Ca2HfZr3Ir4 (C222)

This crystal was derived from CaHf2Ir2 (I4/mmm) by replacing 75% of the Hf by Zr in an ordered pattern.

We optimised the atoms and lattice with plane-wave r2SCAN in VASP, keeping the symmetry. We then ran the hybrid HSE06 (VASP) on the result. For comparison we relaxed it with PBEsol (VASP) and the machine-learned potential SevenNet-0.

Computing times, on virtual CPUs of a shared Intel Xeon server
Method | k-points | One run
r2SCAN (VASP) | 5×6×6 | 2.5 min on 4 CPUs
PBEsol (VASP) | 5×6×6 | 4.1 min on 1 CPU
MS2 (VASP) | 5×6×6 | 9 min on 2 CPUs
HSE06 (VASP) | 6×6×6 | 38 min on 16 CPUs
SevenNet-0 | n/a | under 1 s on 1 CPU
One run is the wall time to compute the 10-atom cell from scratch, at fixed geometry with those k-points, plus any analysis of its bands, orbitals and charges, which differs between methods. HSE06 (VASP) takes its exact exchange from every second k-point along each axis.

HSE06 tends to make a metal's bands too wide and its moments too large, so a GGA is often nearer to measurement. The density of states is a broadened average over interpolated bands, and can be 20% or more from the value at the Fermi level itself.

Method | Formation energy (eV/atom) | Volume per atom (Å³) | Density of states within 0.4 eV of E_F (states/eV per atom)
r2SCAN | −0.818 | 22.31 | 0.62
HSE06 | n/a | n/a | 0.52
PBEsol | −0.673 | 21.82 | 0.64
SevenNet-0 | −0.628 | 22.58 | n/a

It has no band gap in r2SCAN. It has none in HSE06 either.

At 0 K, SevenNet-0 finds a vibration that is very soft or unstable.

The crystal is orthorhombic (C222). Its primitive cell in POSCAR format:
Ca2HfZr3Ir4
1.0
-4.4941 4.4941 0
-4.4928 -4.4928 0
2.2464 2.2464 5.5245
Ca Zr Hf Ir
2 3 1 4
Direct
0.9976 0 0
0.5024 0.5 0
0.75 0.5 0.5
0.25 0 0.5
0.25 0.5 0.5
0.75 0 0.5
0.9984 0.3823 0.767
0.5016 0.8847 0.767
0.5016 0.1153 0.233
0.9984 0.6177 0.233